Relaxed structures: MoGe2

The amount of Si in MoGe2 was varied, by putting it in place of one Ge atom (10-fold site) in cells of 24 and 12 atoms. In each cell the atoms and the lattice relaxed.

Si substituting for Ge (10-fold site) in MoGe2 (Pnma), 6.25% Si, relaxed in PBEsol (GPAW):
24
Lattice="0 -6.8532 0 6.307 -3.4266 -0.004 -0.0053 3.4266 8.5426" pbc="T T T"
Ge 0.863 -4.278 0.35
Ge 0.863 -0.861 0.35
Ge 2.763 -5.997 1.135
Ge 2.777 -2.57 1.137
Mo 4.748 -7.692 1.474
Mo 4.748 -4.301 1.474
Mo 1.561 -4.267 2.808
Mo 1.561 -0.873 2.808
Ge 5.915 -2.57 3.14
Si 5.913 -5.997 3.158
Ge 4.018 -4.297 3.913
Ge 4.018 -0.842 3.913
Ge 2.281 -5.997 4.615
Ge 2.297 -2.57 4.619
Ge 0.379 -4.274 5.387
Ge 0.379 -0.866 5.387
Mo 4.723 -5.997 5.727
Mo 4.722 -2.57 5.728
Mo 1.566 -2.57 7.076
Mo 1.569 0.857 7.072
Ge 3.535 -4.282 7.408
Ge 3.535 -0.858 7.408
Ge 5.445 -5.997 8.194
Ge 5.444 -2.57 8.183

Si substituting for Ge (10-fold site) in MoGe2 (Pnma), 12.5% Si, relaxed in PBEsol (GPAW):
12
Lattice="0 -3.4169 0 -6.2925 0 0.0081 0.0108 0 -8.5367" pbc="T T T"
Ge -5.418 -0.854 -8.181
Ge -3.517 -2.563 -7.388
Mo -1.533 -0.854 -7.046
Mo -4.745 -0.854 -5.722
Si -0.389 -2.563 -5.374
Ge -2.267 -0.854 -4.625
Ge -4.003 -2.563 -3.921
Ge -5.91 -0.854 -3.159
Mo -1.573 -2.563 -2.812
Mo -4.722 -2.563 -1.465
Ge -2.759 -0.854 -1.129
Ge -0.853 -2.563 -0.349
